Cr2Ir3Pt3 (Fmmm)

This crystal was built from CrIr3 (Pm-3m) by replacing 50% of the Ir by Co in an ordered pattern, then replacing Co by Pt.

Structure relaxed by r2SCAN in our DFT code. Also run on that structure: optPBE-vdW (VASP). Relaxed separately: PBEsol (our DFT code) and the machine-learned potential PET-OMat-S.

Computing times, on virtual CPUs of a shared AMD EPYC server
Method | k-points | One run
r2SCAN (our DFT code) | 10×10×10 | 2.7 min on 2 CPUs
r2SCAN (GPAW) | 10×10×10 | not given
PBEsol (our DFT code) | 10×10×10 | 1.8 min on 2 CPUs
optPBE-vdW (VASP) | 10×10×10 | not given
r2SCAN (our DFT code, second run) | 10×10×10 | 98 s on 2 CPUs
PET-OMat-S | n/a | under 1 s on 1 CPU
PBEsol+DMFT (w2dynamics) | 8×8×8 | not given
One run is the wall time to compute the 8-atom cell from scratch, at fixed geometry with those k-points, plus any analysis of its bands, orbitals and charges, which differs between methods. DMFT's k-points and times are for primitive cells, which can have fewer atoms, and one run covers its bands and all the iterations of its loop.

r2SCAN tends to overstate a metal's moments. optPBE-vdW is a nonlocal van der Waals functional whose exchange was fitted to molecular dimers. The density of states is a broadened average over interpolated bands, and can be 20% or more from the value at the Fermi level itself. Bulk Cr2Ir3Pt3 was computed with parallel spins. At its relaxed geometry under PBEsol, the lower of two antiparallel starts ends about 70 meV per magnetic atom higher, and no other order was tried. That test may not hold for r2SCAN, which finds much larger moments.

Property | r2SCAN | PBEsol | PET-OMat-S | optPBE-vdW
Formation energy (eV/atom) | −0.231 | −0.167 | −0.169 | n/a
Spin moment per atom (μB) | 0.56 | 0.49 | n/a | 0.50
Volume per atom (Å³) | 14.24 | 13.89 | 14.33 | n/a
Bulk modulus (GPa) | n/a | 305 | 221 | n/a
Density of states at E_F (states/eV per atom) | 0.91 | 0.94 | n/a | 1.00
Shear modulus (GPa) | n/a | 180 | 141 | n/a
Debye temperature from elasticity (K) | n/a | 424 | 376 | n/a

It has no band gap in r2SCAN, and the states at the Fermi level are mainly Ir d, Cr d and Pt d. The hybrid HISS in our DFT code has no result, as its electronic state failed the program's own checks. The hybrid HSE06 in our DFT code has no result, as its electronic state failed the program's own checks. Dynamical mean-field theory (PBEsol+DMFT in w2dynamics; U = 4.5 eV and J = 0.7 eV on Cr d) describes the paramagnet at 600 K. Such results depend on U and J. The paramagnet is a bad metal, in which d electrons of Cr scatter too strongly to form quasiparticles, so it has no mass enhancement. It has unscreened d moments of up to 2.3 μB.

At 0 K, PET-OMat-S finds no imaginary vibration in a supercell of 64 atoms.

The crystal is orthorhombic, Fmmm (No. 69), with a = 7.671 Å, b = 7.689 Å, c = 7.726 Å. Its sites are Cr 8d (1/4, 0, 1/4); Pt 8e (1/4, 1/4, 0), 4b (0, 0, 1/2); Ir 4a (0, 0, 0), 8c (0, 1/4, 1/4).